Relaxed structures: CoPd3

Hydrostatic pressure was applied to CoPd3. The atoms and the lattice relaxed at each pressure.

CoPd3 (P4/mmm), at 4 GPa, spin-polarized, relaxed in PBEsol (VASP):
{"group": "P4/mmm", "cell": {"a": 3.102, "c": 5.641}, "sites": [["Co", "1c", 0.5, 0.5, 0], ["Pd", "1d", 0.5, 0.5, 0.5], ["Pd", "2g", 0, 0, 0.2335]]}

CoPd3 (P4/mmm), at 8 GPa, spin-polarized, relaxed in PBEsol (VASP):
{"group": "P4/mmm", "cell": {"a": 2.656, "c": 7.461}, "sites": [["Co", "1c", 0.5, 0.5, 0], ["Pd", "1d", 0.5, 0.5, 0.5], ["Pd", "2g", 0, 0, 0.2316]]}

CoPd3 (P4/mmm), at 16 GPa, spin-polarized, relaxed in PBEsol (VASP):
{"group": "P4/mmm", "cell": {"a": 2.63, "c": 7.383}, "sites": [["Co", "1c", 0.5, 0.5, 0], ["Pd", "1d", 0.5, 0.5, 0.5], ["Pd", "2g", 0, 0, 0.2319]]}
